Crystal record: NaCuH2S2 (Pm)

NaCuH2S2 was modelled from NaAgH2S2 (Pm; itself made from NaOH by substitution) by replacing Ag by Cu.

Method
We optimised the atoms and lattice with plane-wave r2SCAN in VASP, keeping the symmetry. We then ran the hybrid PBE0 (VASP) on the result. For comparison we relaxed it with PBEsol (VASP).

Computing times, on virtual CPUs of a shared Intel Xeon server
Method | k-points | One run
r2SCAN (VASP) | 7×6×5 | 5.5 min on 1 CPU
PBEsol (VASP) | 7×6×5 | 88 s on 1 CPU
SCAN (VASP) | 7×6×5 | 7.6 min on 1 CPU
PBE0 (VASP) | 4×4×3 | 1.7 min on 8 CPUs
One run is the wall time to compute the 6-atom cell from scratch, at fixed geometry with those k-points, plus any analysis of its bands, orbitals and charges, which differs between methods.

An atom moved by 1.4 Å as the cell relaxed, so its bonds may not be those that it was built with. The formation energy's elemental references include the S8 molecule.

Structure
The crystal is monoclinic, Pm (No. 6), with a = 4.043 Å, b = 4.095 Å, c = 5.825 Å, β = 95.3°. Its sites are H 1a (0.094, 0, 0.367), 1b (0.421, 1/2, 0.622); Na 1a (0.786, 0, 0.776); S 1b (0.270, 1/2, 0.820), 1a (0.774, 0, 0.279); Cu 1b (0.655, 1/2, 0.137).

Properties
Property | Method and value
Band gap (eV) | r2SCAN gives 1.95, PBE0 gives 3.69, PBEsol gives 1.50
Formation energy (eV/atom) | r2SCAN gives −0.502, PBEsol gives −0.420
Volume per atom (Å³) | r2SCAN gives 16.00, PBEsol gives 15.64
Harmonic-mean electron mass (m_e) | PBEsol gives 0.323
Harmonic-mean hole mass (m_e) | r2SCAN gives 0.69, PBEsol gives 0.58

In r2SCAN the gap is direct; the valence edge is mainly Cu d and S p; the conduction edge is mainly S s, Cu s and Cu d.

Stability
At 0 K, the machine-learned potential SevenNet-l3i5+D3(BJ) finds it unstable against strain.